Relaxed structures: KTiPSe5

Films of KTiPSe5 were cut with (001) or (110) faces. Each has the bulk's composition, and bare surfaces. The in-plane lattice was held at the bulk's, and all atoms relaxed.

KTiPSe5 (C2/m), relaxed in HSE06:
{"group": "C2/m", "cell": {"a": 18.869, "b": 7.424, "c": 6.899, "beta": 98.51}, "sites": [["K", "4i", 0.229, 0, 0.2321], ["P", "4i", 0.1338, 0.5, 0.208], ["Se", "4i", 0.0589, 0, 0.8231], ["Se", "4i", 0.0829, 0.5, 0.8943], ["Se", "4i", 0.2489, 0.5, 0.2545], ["Se", "8j", 0.0844, 0.2604, 0.3226], ["Ti", "4g", 0, 0.223, 0]]}

KTiPSe5 (C2/m), relaxed in PBEsol:
{"group": "C2/m", "cell": {"a": 18.184, "b": 7.298, "c": 6.623, "beta": 98.02}, "sites": [["K", "4i", 0.2291, 0, 0.2279], ["P", "4i", 0.1376, 0.5, 0.2177], ["Se", "4i", 0.0609, 0, 0.8092], ["Se", "4i", 0.0858, 0.5, 0.8886], ["Se", "4i", 0.2423, 0, 0.7368], ["Se", "8j", 0.0842, 0.2568, 0.3379], ["Ti", "4g", 0, 0.2246, 0]]}

KTiPSe5 (C2/m), relaxed in r2SCAN:
{"group": "C2/m", "cell": {"a": 18.647, "b": 7.431, "c": 6.742, "beta": 98.23}, "sites": [["K", "4i", 0.2286, 0, 0.229], ["P", "4i", 0.1351, 0.5, 0.2131], ["Se", "4i", 0.0612, 0, 0.8206], ["Se", "4i", 0.0848, 0.5, 0.8903], ["Se", "4i", 0.2483, 0, 0.7403], ["Se", "8j", 0.0849, 0.2605, 0.3322], ["Ti", "4g", 0, 0.2233, 0]]}

The (001) surface of KTiPSe5 (C2/m), 13.1 Å film, relaxed in HSE06:
32
Lattice="7.4246 0 0 -3.7123 9.4256 0 0 0 23.9877" pbc="T T F"
Se 1.936 2.234 6.354
Se 5.488 2.234 6.354
Se 3.712 5.42 6.866
P 3.712 3.301 7.134
K 0 4.96 7.156
Se 3.712 9.108 7.327
Se 0 8.696 7.847
Ti 1.658 0.963 8.548
Ti 5.767 0.963 8.548
Se 3.712 2.616 9.267
Se 0 2.254 9.762
P 0 8.082 9.996
K 3.712 6.302 10.156
Se 0 5.96 10.351
Se -1.783 9.134 10.758
Se 1.783 9.134 10.758
Se 1.93 3.158 13.229
Se 5.495 3.158 13.229
Se 3.712 6.332 13.637
K 0 5.99 13.832
P 3.712 4.211 13.992
Se 0 0.613 14.226
Se 3.712 0.251 14.721
Ti 1.658 1.904 15.44
Ti 5.767 1.904 15.44
Se 3.712 3.596 16.141
Se 0 3.185 16.661
K 3.712 7.333 16.832
P 0 8.991 16.854
Se 0 6.872 17.122
Se 1.936 0.633 17.634
Se 5.488 0.633 17.634

The (001) surface of KTiPSe5 (C2/m), 13.1 Å film, relaxed in PBEsol:
32
Lattice="7.2984 0 0 -3.6492 9.0917 0 0 0 23.9877" pbc="T T F"
Se 1.869 2.148 6.518
Se 5.43 2.148 6.518
Se 3.649 5.387 6.955
K 0 4.864 7.244
P 3.649 3.261 7.263
Se 3.649 8.758 7.477
Se 0 8.367 8.004
Ti 1.64 0.942 8.739
Ti 5.659 0.942 8.739
Se 3.649 2.603 9.428
Se 0 2.218 9.997
K 3.649 6.07 10.184
P 0 7.715 10.155
Se 0 5.571 10.445
Se -1.772 8.797 10.946
Se 1.772 8.797 10.946
Se 1.877 3.06 13.042
Se 5.422 3.06 13.042
Se 3.649 6.286 13.543
P 3.649 4.142 13.832
K 0 5.787 13.804
Se 0 0.548 13.991
Se 3.649 0.162 14.56
Ti 1.64 1.823 15.248
Ti 5.659 1.823 15.248
Se 3.649 3.49 15.984
Se 0 3.099 16.51
K 3.649 6.993 16.744
P 0 8.596 16.724
Se 0 6.47 17.033
Se 1.869 0.617 17.469
Se 5.43 0.617 17.469

The (001) surface of KTiPSe5 (C2/m), 13.1 Å film, relaxed in r2SCAN:
32
Lattice="7.4307 0 0 -3.7153 9.3281 0 0 0 23.9877" pbc="T T F"
Se 1.933 2.225 6.442
Se 5.497 2.225 6.442
Se 3.715 5.416 6.919
P 3.715 3.299 7.216
K 0 4.959 7.183
Se 3.715 8.983 7.446
Se 0 8.594 7.925
Ti 1.66 0.962 8.656
Ti 5.77 0.962 8.656
Se 3.715 2.637 9.37
Se 0 2.269 9.863
P 0 7.962 10.077
K 3.715 6.224 10.178
Se 0 5.832 10.394
Se -1.78 9.012 10.868
Se 1.78 9.012 10.868
Se 1.935 3.153 13.12
Se 5.496 3.153 13.12
Se 3.715 6.333 13.594
K 0 5.941 13.81
P 3.715 4.203 13.911
Se 0 0.569 14.125
Se 3.715 0.2 14.618
Ti 1.66 1.876 15.332
Ti 5.77 1.876 15.332
Se 3.715 3.571 16.063
Se 0 3.182 16.542
K 3.715 7.206 16.804
P 0 8.866 16.772
Se 0 6.749 17.069
Se 1.933 0.612 17.546
Se 5.497 0.612 17.546

The (110) surface of KTiPSe5 (C2/m), 13.5 Å film, relaxed in HSE06:
32
Lattice="6.9016 -0.0126 0 -1.3383 10.0413 0 0 0 25.7045" pbc="T T F"
Se -0.361 9.002 6.352
Se 1.724 2.175 6.954
K 4.52 6.296 7.653
Ti 0.164 0.433 7.81
Se 0.978 5.718 7.767
P 0.973 3.672 8.406
Se 3.424 9.394 8.359
Se 5.88 2.757 8.866
Se -0.399 9.906 10.16
P 4.366 9.158 10.34
Se 1.99 3.389 10.364
Se 4.318 7.152 11.102
K 0.875 6.58 11.196
Ti -0.058 2.224 11.31
Se 4.85 0.66 11.672
Se 5.537 3.881 12.445
Se 1.354 1.771 13.259
Se 2.041 4.992 14.033
Ti 0.047 3.441 14.394
K 4.678 9.114 14.508
Se 1.235 8.542 14.602
Se 4.901 2.264 15.341
P 1.187 6.535 15.364
Se 5.952 5.787 15.545
Se 1.011 2.896 16.839
P 5.918 1.98 17.298
Se 2.129 6.299 17.345
Ti -0.174 5.232 17.895
Se 4.575 9.975 17.937
K 1.033 9.398 18.051
Se 5.167 3.478 18.75
Se 5.914 6.692 19.352

The (110) surface of KTiPSe5 (C2/m), 13.5 Å film, relaxed in PBEsol:
32
Lattice="6.6232 -0.0007 0 -1.2673 9.7144 0 0 0 25.7045" pbc="T T F"
Se -0.141 8.526 6.579
Se 1.736 1.983 7.04
K 4.328 5.999 7.736
Se 0.962 5.607 7.808
Ti 0.158 0.309 7.959
P 0.995 3.547 8.45
Se 3.192 9.024 8.433
Se 5.61 2.635 8.921
Se -0.291 9.523 10.271
Se 2.025 3.26 10.419
P 4.169 8.77 10.415
K 0.821 6.33 11.217
Se 4.141 6.752 11.182
Ti -0.042 2.129 11.333
Se 4.564 0.633 11.718
Se 5.211 3.779 12.44
Se 1.411 1.702 13.265
Se 2.059 4.848 13.987
Ti 0.042 3.353 14.372
Se 1.214 8.444 14.522
K 4.534 8.865 14.487
Se 4.598 2.221 15.286
P 1.186 6.426 15.29
Se 5.646 5.673 15.434
Se 1.012 2.847 16.784
P 5.628 1.935 17.255
Se 2.164 6.172 17.271
Ti -0.159 5.172 17.746
Se 4.394 9.588 17.897
K 1.027 9.196 17.969
Se 4.886 3.499 18.665
Se 5.496 6.669 19.125

The (110) surface of KTiPSe5 (C2/m), 13.5 Å film, relaxed in r2SCAN:
32
Lattice="6.743 -0.0227 0 -1.3224 9.9533 0 0 0 25.7045" pbc="T T F"
Se -0.331 8.865 6.342
Se 1.751 2.146 6.97
K 4.415 6.181 7.647
Ti 0.173 0.4 7.808
Se 0.982 5.704 7.774
P 0.982 3.656 8.414
Se 3.278 9.264 8.354
Se 5.714 2.735 8.855
Se -0.361 9.784 10.148
P 4.228 9.031 10.337
Se 2.004 3.377 10.377
Se 4.189 7.027 11.117
K 0.823 6.524 11.224
Ti -0.064 2.206 11.304
Se 4.681 0.621 11.669
Se 5.38 3.87 12.438
Se 1.344 1.722 13.267
Se 2.043 4.971 14.036
Ti 0.045 3.409 14.4
K 4.579 9.02 14.48
Se 1.213 8.517 14.588
Se 4.72 2.215 15.328
P 1.174 6.514 15.368
Se 5.763 5.761 15.556
Se 1.011 2.856 16.85
P 5.742 1.936 17.29
Se 2.124 6.281 17.351
Ti -0.191 5.214 17.896
Se 4.42 9.84 17.93
K 0.987 9.364 18.058
Se 4.973 3.445 18.735
Se 5.733 6.679 19.362
